Relaxed structures: Co3PtSi4

A uniaxial stress strained Co3PtSi4 along [0001]. Positive strain is tensile. Indices refer to the conventional cell of the ordered crystal (R3). On the cubic axes of the simpler crystal in which Co and Pt aren't told apart, [0001] is of the type <111>. The atoms and the rest of the lattice relaxed, so that the only stress is the imposed one.

Co3PtSi4 (R3), -1% uniaxial strain along [0001], relaxed in PBE (VASP):
{"group": "R3", "cell": {"a": 6.434, "c": 7.879}, "sites": [["Co", "9b", 0.0328, 0.7658, 0.6144], ["Pt", "3a", 0, 0, 0.1448], ["Si", "3a", 0, 0, 0.8283], ["Si", "9b", 0.0976, 0.404, 0.0612]]}

Co3PtSi4 (R3), +1% uniaxial strain along [0001], relaxed in PBE (VASP):
{"group": "R3", "cell": {"a": 6.393, "c": 8.039}, "sites": [["Co", "9b", 0.0999, 0.6995, 0.0526], ["Pt", "3a", 0, 0, 0.855], ["Si", "3a", 0, 0, 0.1707], ["Si", "9b", 0.0269, 0.2619, 0.6055]]}

Co3PtSi4 (R3), +2% uniaxial strain along [0001], relaxed in PBE (VASP):
{"group": "R3", "cell": {"a": 6.372, "c": 8.118}, "sites": [["Co", "9b", 0.1003, 0.6997, 0.0528], ["Pt", "3a", 0, 0, 0.8547], ["Si", "3a", 0, 0, 0.1703], ["Si", "9b", 0.0268, 0.2616, 0.6056]]}

Co3PtSi4 (R3), +2% uniaxial strain along [0001], other dimensions held, relaxed in PBE (VASP):
{"group": "R3", "cell": {"a": 6.413, "c": 8.118}, "sites": [["Co", "9b", 0.0997, 0.6985, 0.0525], ["Pt", "3a", 0, 0, 0.8556], ["Si", "3a", 0, 0, 0.1708], ["Si", "9b", 0.0272, 0.2618, 0.6054]]}
